ErTb2CoGe2 (Pnma)

The starting structure is that of Tb3NiSi2 (Pnma), with the Tb on one of its sites replaced by Er, Ni replaced by Co, and Si replaced by Ge.

Method
VASP relaxed the atoms and the lattice in PBE, with PBE PAW potentials (Co, Ge_d, Tb_3, Er_3), a 520 eV cutoff, Gaussian smearing of 0.1 eV and 2×7×3 k-points along the computed cell's own vectors. The spins are collinear and spin–orbit coupling is left out, so no moment has an orbital part. An atom's moment is the part within a sphere round it, so the atoms' moments needn't add up to the cell's.

Computing times, on virtual CPUs of a shared server
Method | k-points | Work | Runs | Total CPU time
PBE (VASP) | 2×7×3 | 1 cell of 24 atoms, relaxed | 4 | 11 h
A total includes any relaxation, mostly from another method's geometry, and further runs for band edges, spin states, other properties or references, whose cells and meshes can differ.

The 4f electrons of Tb are frozen in the core, as in Tb³⁺, so no computed moment includes theirs. By Hund's rules the free ion has 9 μB, from spin and orbit together, and a crystal's field can lower that. The 4f electrons of Er are frozen in the core, as in Er³⁺, so no computed moment includes theirs. By Hund's rules the free ion has 9 μB, from spin and orbit together, and a crystal's field can lower that. The PBE formation energy is against the pure elements, each relaxed by the same method, and has no fitted corrections. In a test on known compounds, such values lay typically 0.05 eV per atom from measured enthalpies, and over 0.18 in one case of ten. It doesn't show whether the crystal is stable against other compounds.

Structure
The crystal is orthorhombic, Pnma (No. 62), with a = 11.517 Å, b = 4.127 Å, c = 11.191 Å. These and the sites are of the conventional cell, and the computed one has 24 atoms.

Element | Site | Position | Spin moment in PBE, without the 4f electrons of Tb and Er (μB)
Co | 4c | 0.1325, 1/4, 0.1339 | 0.00
Ge | 4c | 0.0172, 3/4, 0.1853 | 0.00
Ge | 4c | 0.3076, 1/4, 0.0068 | 0.00
Tb | 4c | 0.3796, 1/4, 0.4455 | 0.00
Tb | 4c | 0.0554, 1/4, 0.3707 | 0.00
Er | 4c | 0.2250, 1/4, 0.7025 | 0.00

Results
Net spin moment of the 24-atom cell, without the 4f electrons of Tb and Er: PBE gives 0.00 μB
Formation energy: PBE gives −0.722 eV/atom
Volume: PBE gives 22.16 Å³ per atom

In PBE the state given has no atom with a moment of 0.1 μB or more, and no gap or one of under 0.1 eV. Its spins started with sizes of 2.5 μB on Co. The crystal was first relaxed from a start with parallel spins, and two other patterns of signs were then tried at that geometry. Both ended with much the same moments as the first. An order that wasn't tried may lie lower. The relaxation kept the symmetry of the atoms and their starting spins. Any distortions of under 0.02 Å were then averaged out.